Crystal record: Zr2PtCuAl4 (Amm2)

Zr2PtCuAl4 was derived from Sc2PtCuAl4 (Amm2) by replacing Sc by Zr.

The geometry is from r2SCAN (our DFT code, 500 eV cutoff) under symmetry constraints. Values from PBEsol (our DFT code) follow a separate relaxation.

Computing times, on virtual CPUs of a shared AMD EPYC server
Method | k-points | One run
r2SCAN (our DFT code) | 6×10×10 | 1.8 min on 1 CPU
PBEsol (our DFT code) | 6×10×10 | 77 s on 1 CPU
r2SCAN+SOC (our DFT code) | 6×10×10 | 2.2 min on 2 CPUs
TM (VASP) | 6×10×10 | not given
HSE06 (our DFT code) | 5×8×8 | 64 s on 6 CPUs
One run is the wall time to compute the 8-atom cell from scratch, at fixed geometry with those k-points, plus any analysis of its bands, orbitals and charges, which differs between methods.

The resistivity is only the part that phonons cause in a perfect, ordered crystal, by the Boltzmann equation with harmonic phonons and no thermal expansion. In tests, half of 74 compounds measured 1.1 to 2 times r2SCAN's value, or 1.2 to 2.1 times PBEsol's, in part from their defects. A quarter measured more, carbides often several times as much, and a few about a third less than was computed. Spin-orbit coupling is left out, and can matter with Pt: in tests with Ta, W, Re, Ir and Pt, leaving it out put the resistivity 4 to 36% low. The mean over directions is the inverse of the mean conductivity, and is near a polycrystal's value.

{"space_group": "Amm2 (No. 38)", "abc_angstrom": [6.535, 4.138, 9.857], "angles": [90, 90, 90], "sites": [["Al", "4c", 0.202, 0, 0.7063], ["Al", "4c", 0.3033, 0, 0.4424], ["Zr", "2a", 0, 0, 0.0027], ["Zr", "2b", 0.5, 0, 0.1497], ["Cu", "2b", 0.5, 0, 0.8669], ["Pt", "2a", 0, 0, 0.2856]]}

Formation energy (eV/atom): r2SCAN gives −0.716, PBEsol gives −0.661
Volume per atom (Å³): r2SCAN gives 16.66, PBEsol gives 16.44
Resistivity from phonons at 300 K (mean over directions), in μΩ cm: r2SCAN gives 48.2, PBEsol gives 48.5
Bulk modulus (GPa): PBEsol gives 137

It has no band gap in r2SCAN. It has none in HSE06 either.

At 0 K, r2SCAN finds no imaginary vibration in a supercell of 256 atoms.